Crystal record: MgPbO2I2 (Pmm2)

This crystal was modelled from MgGeO2I2 (Pmm2; itself made from FeOCl by substitution) by replacing Ge by Pb.

The geometry is from PBE+D3(BJ) (VASP, 520 eV cutoff) under symmetry constraints.

Computing times, on virtual CPUs of a shared server
Method | k-points | One run
PBE+D3(BJ) (VASP) | 10×9×4 | 3.7 min on 2 CPUs
r2SCAN+rVV10 (VASP) | 10×9×4 | 5.6 min on 8 CPUs
One run is the wall time to compute the 6-atom cell from scratch, at fixed geometry with those k-points, plus any analysis of its bands, orbitals and charges, which differs between methods.

A machine-learned potential finds that this structure, once disturbed, distorts and gains at least 48 meV per atom. The density of states is a broadened average over interpolated bands, and can be 20% or more from the value at the Fermi level itself. The formation energy's elemental references include the I2 molecule.

The crystal is orthorhombic, Pmm2 (No. 25), with a = 3.724 Å, b = 4.104 Å, c = 9.369 Å. Its sites are O 1a (0, 0, 0.985), 1d (1/2, 1/2, 0.038); Mg 1c (1/2, 0, 0.093); Pb 1b (0, 1/2, 0.898); I 1a (0, 0, 0.342), 1d (1/2, 1/2, 0.643).

Method | Formation energy (eV/atom) | Volume per atom (Å³) | Density of states at E_F (states/eV per atom)
PBE+D3(BJ) | −1.251 | 23.87 | 0.47

It has no band gap in PBE+D3(BJ), and the states at the Fermi level are mainly I p and O p. Local-orbital LDA in the program SIESTA disagrees on the formation energy, giving −1.586 eV/atom.